Relaxed structures: Ba2Ga3Sn

In Ba2Ga3Sn, one Sn atom in 4 was replaced by Zn or Sb. All runs used one cell of 24 atoms, in which the atoms and the lattice relaxed.

Ba2Ga3Sn (Pmm2), relaxed in r2SCAN:
{"group": "Pmm2", "cell": {"a": 4.504, "b": 5.174, "c": 7.822}, "sites": [["Ba", "1a", 0, 0, 0.0003], ["Ba", "1c", 0.5, 0, 0.4955], ["Ga", "1b", 0, 0.5, 0.3262], ["Ga", "1b", 0, 0.5, 0.6454], ["Ga", "1d", 0.5, 0.5, 0.1803], ["Sn", "1d", 0.5, 0.5, 0.8325]]}

Ba2Ga3Sn (Pmm2), relaxed in HSE06:
{"group": "Pmm2", "cell": {"a": 4.52, "b": 5.175, "c": 7.842}, "sites": [["Ba", "1a", 0, 0, 0.9995], ["Ba", "1c", 0.5, 0, 0.496], ["Ga", "1b", 0, 0.5, 0.3261], ["Ga", "1b", 0, 0.5, 0.6463], ["Ga", "1d", 0.5, 0.5, 0.1796], ["Sn", "1d", 0.5, 0.5, 0.8326]]}

Ba2Ga3Sn (Pmm2), relaxed in HSEsol:
{"group": "Pmm2", "cell": {"a": 4.469, "b": 5.101, "c": 7.754}, "sites": [["Ba", "1a", 0, 0, 0.9997], ["Ba", "1c", 0.5, 0, 0.4958], ["Ga", "1b", 0, 0.5, 0.3261], ["Ga", "1b", 0, 0.5, 0.6463], ["Ga", "1d", 0.5, 0.5, 0.1796], ["Sn", "1d", 0.5, 0.5, 0.8326]]}

Zn substituting for Sn in Ba2Ga3Sn (Pmm2), 1 in 4, relaxed in r2SCAN:
{"group": "Fmm2", "cell": {"a": 10.288, "b": 17.99, "c": 15.598}, "sites": [["Ba", "8b", 0.25, 0.25, 0.3766], ["Ba", "8d", 0.2492, 0, 0.3785], ["Ba", "16e", 0.2474, 0.1244, 0.1253], ["Ga", "4a", 0, 0, 0.0453], ["Ga", "4a", 0, 0, 0.5352], ["Ga", "8c", 0, 0.1178, 0.2966], ["Ga", "8c", 0, 0.123, 0.9628], ["Ga", "8c", 0, 0.1253, 0.8022], ["Ga", "8c", 0, 0.1256, 0.4589], ["Ga", "8c", 0, 0.2498, 0.5351], ["Sn", "4a", 0, 0, 0.709], ["Sn", "8c", 0, 0.2491, 0.2096], ["Zn", "4a", 0, 0, 0.2083]]}

Zn substituting for Sn in Ba2Ga3Sn (Pmm2), 1 in 4, relaxed in PBEsol:
{"group": "Fmm2", "cell": {"a": 10.059, "b": 17.857, "c": 15.476}, "sites": [["Ba", "8b", 0.25, 0.25, 0.377], ["Ba", "8d", 0.2486, 0, 0.3781], ["Ba", "16e", 0.2471, 0.1244, 0.1253], ["Ga", "4a", 0, 0, 0.045], ["Ga", "4a", 0, 0, 0.5354], ["Ga", "8c", 0, 0.1179, 0.2965], ["Ga", "8c", 0, 0.1229, 0.963], ["Ga", "8c", 0, 0.1252, 0.8022], ["Ga", "8c", 0, 0.1257, 0.4591], ["Ga", "8c", 0, 0.2498, 0.5353], ["Sn", "4a", 0, 0, 0.7088], ["Sn", "8c", 0, 0.2493, 0.2096], ["Zn", "4a", 0, 0, 0.208]]}

Zn substituting for Sn in Ba2Ga3Sn (Pmm2), 1 in 4, relaxed in HSE06:
{"group": "Fmm2", "cell": {"a": 10.28, "b": 18.083, "c": 15.678}, "sites": [["Ba", "8b", 0.25, 0.25, 0.3762], ["Ba", "8d", 0.2488, 0, 0.3785], ["Ba", "16e", 0.2471, 0.1246, 0.1255], ["Ga", "4a", 0, 0, 0.0442], ["Ga", "4a", 0, 0, 0.5358], ["Ga", "8c", 0, 0.1187, 0.2971], ["Ga", "8c", 0, 0.1231, 0.9623], ["Ga", "8c", 0, 0.1253, 0.8014], ["Ga", "8c", 0, 0.1259, 0.4595], ["Ga", "8c", 0, 0.2499, 0.5356], ["Sn", "4a", 0, 0, 0.709], ["Sn", "8c", 0, 0.2493, 0.2096], ["Zn", "4a", 0, 0, 0.2083]]}

Zn substituting for Sn in Ba2Ga3Sn (Pmm2), 1 in 4, relaxed in HSEsol:
{"group": "Fmm2", "cell": {"a": 10.139, "b": 17.868, "c": 15.487}, "sites": [["Ba", "8b", 0.25, 0.25, 0.3765], ["Ba", "8d", 0.2483, 0, 0.3783], ["Ba", "16e", 0.2467, 0.1245, 0.1254], ["Ga", "4a", 0, 0, 0.044], ["Ga", "4a", 0, 0, 0.5359], ["Ga", "8c", 0, 0.1188, 0.2971], ["Ga", "8c", 0, 0.1231, 0.9623], ["Ga", "8c", 0, 0.1252, 0.8015], ["Ga", "8c", 0, 0.1259, 0.4595], ["Ga", "8c", 0, 0.2499, 0.5357], ["Sn", "4a", 0, 0, 0.709], ["Sn", "8c", 0, 0.2494, 0.2096], ["Zn", "4a", 0, 0, 0.2082]]}

Sb substituting for Sn in Ba2Ga3Sn (Pmm2), 1 in 4, relaxed in r2SCAN:
{"group": "Fmm2", "cell": {"a": 10.344, "b": 17.994, "c": 15.645}, "sites": [["Ba", "8b", 0.25, 0.25, 0.3778], ["Ba", "8d", 0.2473, 0, 0.3759], ["Ba", "16e", 0.2484, 0.1242, 0.1251], ["Ga", "4a", 0, 0, 0.03], ["Ga", "4a", 0, 0, 0.5356], ["Ga", "8c", 0, 0.1244, 0.4632], ["Ga", "8c", 0, 0.1247, 0.8026], ["Ga", "8c", 0, 0.1259, 0.9619], ["Ga", "8c", 0, 0.128, 0.3043], ["Ga", "8c", 0, 0.2497, 0.5345], ["Sb", "4a", 0, 0, 0.2089], ["Sn", "4a", 0, 0, 0.7088], ["Sn", "8c", 0, 0.2491, 0.7079]]}

Sb substituting for Sn in Ba2Ga3Sn (Pmm2), 1 in 4, relaxed in PBEsol:
{"group": "Fmm2", "cell": {"a": 10.083, "b": 17.906, "c": 15.544}, "sites": [["Ba", "8b", 0.25, 0.25, 0.3779], ["Ba", "8d", 0.2476, 0, 0.376], ["Ba", "16e", 0.2485, 0.1242, 0.1252], ["Ga", "4a", 0, 0, 0.0307], ["Ga", "4a", 0, 0, 0.5356], ["Ga", "8c", 0, 0.1244, 0.4632], ["Ga", "8c", 0, 0.1247, 0.8024], ["Ga", "8c", 0, 0.1258, 0.9621], ["Ga", "8c", 0, 0.1277, 0.3037], ["Ga", "8c", 0, 0.2497, 0.5346], ["Sb", "4a", 0, 0, 0.2087], ["Sn", "4a", 0, 0, 0.7087], ["Sn", "8c", 0, 0.2491, 0.7078]]}

Sb substituting for Sn in Ba2Ga3Sn (Pmm2), 1 in 4, relaxed in HSE06:
{"group": "Fmm2", "cell": {"a": 10.353, "b": 18.034, "c": 15.666}, "sites": [["Ba", "8b", 0.25, 0.25, 0.3773], ["Ba", "8d", 0.2469, 0, 0.3756], ["Ba", "16e", 0.2482, 0.1241, 0.1257], ["Ga", "4a", 0, 0, 0.0303], ["Ga", "4a", 0, 0, 0.536], ["Ga", "8c", 0, 0.1244, 0.4631], ["Ga", "8c", 0, 0.1247, 0.8022], ["Ga", "8c", 0, 0.1259, 0.962], ["Ga", "8c", 0, 0.128, 0.3038], ["Ga", "8c", 0, 0.2497, 0.5348], ["Sb", "4a", 0, 0, 0.2087], ["Sn", "4a", 0, 0, 0.7088], ["Sn", "8c", 0, 0.2491, 0.7078]]}

Sb substituting for Sn in Ba2Ga3Sn (Pmm2), 1 in 4, relaxed in HSEsol:
{"group": "Fmm2", "cell": {"a": 10.206, "b": 17.826, "c": 15.486}, "sites": [["Ba", "8b", 0.25, 0.25, 0.3775], ["Ba", "8d", 0.2472, 0, 0.3756], ["Ba", "16e", 0.2483, 0.1241, 0.1256], ["Ga", "4a", 0, 0, 0.0306], ["Ga", "4a", 0, 0, 0.536], ["Ga", "8c", 0, 0.1244, 0.4631], ["Ga", "8c", 0, 0.1248, 0.8022], ["Ga", "8c", 0, 0.1259, 0.9621], ["Ga", "8c", 0, 0.128, 0.3037], ["Ga", "8c", 0, 0.2496, 0.5348], ["Sb", "4a", 0, 0, 0.2087], ["Sn", "4a", 0, 0, 0.7088], ["Sn", "8c", 0, 0.2491, 0.7078]]}
